Crystal record: TaNb3Co8 (R3m)

The starting structure is that of NbCo2 (Fd-3m), with 1/4 of the Nb replaced by Ta in one ordered arrangement.

PBE: plane-wave DFT (VASP), gave the structure
SevenNet-l3i5: machine-learned potential, relaxed for itself
PBEsol: plane-wave DFT (Quantum ESPRESSO), at the PBE geometry

Computing times, on virtual CPUs of a shared server
Method | k-points | One run
PBE (VASP) | 8×8×8 | not given
PBEsol (Quantum ESPRESSO) | 8×8×8 | 24 min on 16 CPUs
SevenNet-l3i5 | n/a | under 1 s on 1 CPU
One run is the wall time to compute the 12-atom cell from scratch, at fixed geometry with those k-points, plus any analysis of its bands, orbitals and charges, which differs between methods.

The density of states is a broadened average over interpolated bands, and can be 20% or more from the value at the Fermi level itself. The spins were started parallel, and another order may lie lower. The k-mesh alone can make changes of about 3% in the density of states, so its trend here is hardly resolved.

Property | PBE | SevenNet-l3i5 | PBEsol
Formation energy (eV/atom) | −0.177 | −0.199 | n/a
Spin moment per atom (μB) | 0.12 | n/a | 0.20
Volume per atom (Å³) | 12.64 | 12.77 | n/a
Bulk modulus (GPa) | n/a | 226 | n/a
Density of states within 0.4 eV of E_F (states/eV per atom) | 1.55 | n/a | 1.54

It has no band gap in PBE, and the states at the Fermi level are mainly Co d. In Quantum ESPRESSO, PBE converged to another spin state.

At 0 K, SevenNet-l3i5 finds no imaginary vibration in a supercell of 48 atoms.

data_TaNb3Co8
_symmetry_space_group_name_H-M 'R3m'
_symmetry_Int_Tables_number 160
_cell_length_a 4.752
_cell_length_b 4.752
_cell_length_c 23.272
_cell_angle_alpha 90
_cell_angle_beta 90
_cell_angle_gamma 120
loop_
_atom_site_label
_atom_site_fract_x
_atom_site_fract_y
_atom_site_fract_z
Co1 0.3351 0.1676 0.2296
Co2 0 0 0.3126
Co3 0.5006 0.0012 0.062
Co4 0 0 0.8125
Nb1 0 0 0.6233
Nb2 0 0 0.4984
Nb3 0 0 0.1268
Ta1 0 0 0.0014